Ba2O5I (C2)

This crystal was modelled from Sr2O5I (C2) by replacing Sr by Ba.

The geometry is from r2SCAN (our DFT code, 500 eV cutoff) under symmetry constraints. Single-point runs followed with RPA@r2SCAN (VASP). Values from the hybrid HSE06 (our DFT code) and PBEsol (our DFT code) follow a separate relaxation.

Computing times, on virtual CPUs of a shared Intel Xeon server
Method | k-points | One run
r2SCAN (our DFT code) | 10×10×7 | 4.9 min on 2 CPUs
PBEsol (our DFT code) | 10×10×7 | 3.4 min on 2 CPUs
r2SCAN+D3(BJ)-ATM (our DFT code) | 10×10×7 | 6 min on 1 CPU
HSE06 (our DFT code) | 8×8×6 | 2.6 min on 8 CPUs
RPA@r2SCAN (VASP) | n/a | not given
One run is the wall time to compute the 8-atom cell from scratch, at fixed geometry with those k-points, plus any analysis of its bands, orbitals and charges, which differs between methods. The RPA's time for a cell covers about twenty starts of its program, on the primitive cell and several k-meshes, which count as one run.

The formation energy's elemental references include the I2 molecule. The RPA's numerical error is about 5 meV per atom in a crystal with a clear gap and 15 in one without, or at times three times that, so it doesn't resolve smaller differences. HSE06 tends to make a metal's bands too wide and its moments too large, so a GGA is often nearer to measurement. The density of states is a broadened average over interpolated bands, and can be 20% or more from the value at the Fermi level itself.

Property | r2SCAN | HSE06 | PBEsol | RPA@r2SCAN
Formation energy (eV/atom) | −1.781 | −1.592 | −1.753 | −1.769
Volume per atom (Å³) | 21.06 | 21.11 | 20.56 | n/a
Density of states at E_F (states/eV per atom) | 0.51 | 0.42 | 0.47 | n/a
Highest phonon at Γ (cm⁻¹) | 706 | n/a | 671 | n/a

It has no band gap in r2SCAN, and the states at the Fermi level are mainly O p. It has none in HSE06 either.

At 0 K, r2SCAN finds no imaginary vibration at the zone centre, though the machine-learned potential SevenNet-0 finds it unstable, with imaginary vibration in a supercell of 64 atoms (down to 29i cm⁻¹).

The crystal is monoclinic (C2). Its primitive cell in POSCAR format:
Ba2O5I
1.0
5.5777 -2.5377 0.1127
5.5777 2.5377 0.1127
-3.7988 0 5.8745
O Ba I
5 2 1
Direct
0.6177 0.3823 0
0.0521 0.0292 0.3049
0.9708 0.9479 0.6951
0.1958 0.2086 0.1118
0.7914 0.8042 0.8882
0.2084 0.223 0.7386
0.777 0.7916 0.2614
0.9782 0.0218 0